Monoclinic Hf2VS3Te3 from first principles

This crystal was built from Hf2MoS3Te3 (Cm; itself made from HfSTe by substitution) by replacing Mo by V.

We optimised the atoms and lattice with plane-wave rev-vdW-DF2 in VASP, keeping the symmetry.

Computing times, on virtual CPUs of a shared server
Method | k-points | One run
rev-vdW-DF2 (VASP) | 9×5×9 | 2.7 min on 12 CPUs
One run is the wall time to compute the 9-atom cell from scratch, at fixed geometry with those k-points, plus any analysis of its bands, orbitals and charges, which differs between methods.

The density of states is a broadened average over interpolated bands, and can be 20% or more from the value at the Fermi level itself. The properties listed below are for a state without spin. A further run found that under rev-vdW-DF2 a magnetic state lies lower, so the missing moment comes from the set-up and isn't that functional's prediction. The formation energy's elemental references include the S8 molecule.

Monoclinic, Cm (No. 8), with a = 18.844 Å, b = 3.621 Å, c = 6.334 Å, β = 90.1°
S 2a (0.5483, 0, 0.754), 2a (0.2226, 0, 0.752), 2a (0.8969, 0, 0.776)
V 2a (0.4432, 0, 0.981)
Te 2a (0.9964, 0, 0.267), 2a (0.6663, 0, 0.271), 2a (0.3371, 0, 0.277)
Hf 2a (0.1067, 0, 0.959), 2a (0.7824, 0, 0.964)

Property | rev-vdW-DF2
Formation energy (eV/atom) | −1.028
Volume per atom (Å³) | 24.01
Density of states at E_F (states/eV per atom) | 0.68

It has no band gap in rev-vdW-DF2, and the states at the Fermi level are mainly V d. Local-orbital vdW-DF in the program SIESTA disagrees on the volume per atom, giving 27.06 Å³.